Tetragonal CsNaSb from first principles

The starting structure is a calculated one from the Alexandria database (agm001049439).

We optimised the atoms and lattice with plane-wave r2SCAN in our DFT code, keeping the symmetry. We then ran the hybrid HSE06 (our DFT code) on the result. For comparison we relaxed it with PBEsol (our DFT code) and the machine-learned potential PET-MAD-S 1.6.

Computing times, on virtual CPUs of a shared Intel Xeon server
Method | k-points | One run
r2SCAN (our DFT code) | 7×7×7 | 73 s on 1 CPU
r2SCAN (VASP) | 7×7×7 | not given
PBEsol (our DFT code) | 7×7×7 | 44 s on 1 CPU
r2SCAN+rVV10 (our DFT code) | 7×7×7 | 50 s on 1 CPU
HSE06 (our DFT code) | 4×4×4 | 69 s on 2 CPUs
PET-MAD-S 1.6 | n/a | under 1 s on 1 CPU
One run is the wall time to compute the 6-atom cell from scratch, at fixed geometry with those k-points, plus any analysis of its bands, orbitals and charges, which differs between methods.

Spin-orbit coupling is left out of the properties listed below, though the crystal holds Sb. The density of states is a broadened average over interpolated bands, and can be 20% or more from the value at the Fermi level itself.

The crystal is tetragonal (I4/mmm). Its primitive cell in fractional coordinates:
a, b, c = 5.526, 5.526, 9.164 Å; α, β, γ = 107.55°, 72.45°, 90°
Na 0 0.5 0
Na 0.5 0 0
Sb 0.4084 0.5916 0.1832
Sb 0.5916 0.4084 0.8168
Cs 0.1824 0.8176 0.6351
Cs 0.8176 0.1824 0.3649

Band gap (eV): r2SCAN gives 0.25, HSE06 gives 0.45, PBEsol gives 0.00
Formation energy (eV/atom): r2SCAN gives −0.544, PBEsol gives −0.392, PET-MAD-S 1.6 gives −0.548
Volume per atom (Å³): r2SCAN gives 42.19, PBEsol gives 40.58, PET-MAD-S 1.6 gives 41.70
Bulk modulus (GPa): PBEsol gives 14, PET-MAD-S 1.6 gives 13
Density of states at E_F (states/eV per atom): PBEsol gives 0.15
Shear modulus (GPa): PBEsol gives 7, PET-MAD-S 1.6 gives 9
Debye temperature from elasticity (K): PBEsol gives 131, PET-MAD-S 1.6 gives 148
Highest phonon at Γ (cm⁻¹): PBEsol gives 206, PET-MAD-S 1.6 gives 206

At 0 K, PBEsol finds no imaginary vibration at the zone centre.